Crystal record: CsYIn2I6 (R3)

CsYIn2I6 was built from CsYTl2Cl6 (R3) by replacing Cl by I, then replacing Tl by In.

r2SCAN: meta-GGA DFT (our DFT code), gave the structure
G0W0@HSE06: many-body GW (VASP), at the r2SCAN geometry
PBEsol: plane-wave DFT (our DFT code), relaxed for itself

Computing times, on virtual CPUs of a shared AMD EPYC server
Method | k-points | One run
r2SCAN (our DFT code) | 4×4×4 | 88 s on 1 CPU
PBEsol (our DFT code) | 4×4×4 | 64 s on 1 CPU
r2SCAN+SOC (our DFT code) | 4×4×4 | 61 s on 4 CPUs
DD-PBE0 (VASP) | 2×2×2 | not given
HSE06 (VASP) | 2×2×2 | not given
G0W0@HSE06 (VASP) | 1×1×1 | not given
evGW0@r2SCAN (VASP) | 2×2×2 | not given
G0W0+BSE (VASP) | 3×3×3 | not given
One run is the wall time to compute the 10-atom cell from scratch, at fixed geometry with those k-points, plus any analysis of its bands, orbitals and charges, which differs between methods. One run of DD-PBE0 (VASP) leaves out the run for its permittivity. The time of a method with +BSE in its name includes its semilocal bands and screening, but not the run whose gap it borrows.

The G0W0@HSE06 gap is rough, as its basis and k-mesh aren't fully converged. Spin-orbit coupling is left out of the properties listed below, though the crystal holds I. The formation energy's elemental references include the I2 molecule.

The crystal is trigonal, R3 (No. 146, hexagonal axes), with a = 8.636 Å, c = 23.106 Å. Its sites are I 9b (0.0427, 0.3737, 0.1130), 9b (0.2844, 0.3659, 0.2680); Y 3a (0, 0, 0.5186); Cs 3a (0, 0, 0.0042); In 3a (0, 0, 0.1917), 3a (0, 0, 0.7089). Cs has 6 I at 3.81 to 3.96 Å; Y has 6 I at 3.02 to 3.08 Å; In has 6 I at 3.37 to 3.56 Å.

Property | r2SCAN | G0W0@HSE06 | PBEsol
Band gap (eV) | 2.57 | 4.05 | 2.03
Formation energy (eV/atom) | −1.352 | n/a | −1.210
Volume per atom (Å³) | 49.75 | n/a | 46.69
Bulk modulus (GPa) | n/a | n/a | 11
Harmonic-mean electron mass (m_e) | n/a | n/a | 2.113
Harmonic-mean hole mass (m_e) | 0.67 | n/a | 0.59

In r2SCAN the gap is indirect; the valence edge is mainly I p and In s; the conduction edge is mainly Y d and In p. The self-consistent evGW0@r2SCAN in the program VASP gives a band gap of 4.09 eV. Excitons were added by the Bethe-Salpeter equation (G0W0+BSE, in VASP), on r2SCAN bands moved rigidly to the gap of G0W0@HSE06. The equation's k-mesh and limited bands can put its refractive index 5% off, or 10% near the absorption edge. Too narrow a borrowed gap puts the excitons too low by as much, and an index too high. In G0W0+BSE, the mean refractive index at 589 nm is 2.18.

At 0 K, r2SCAN finds a vibration that is very soft or unstable.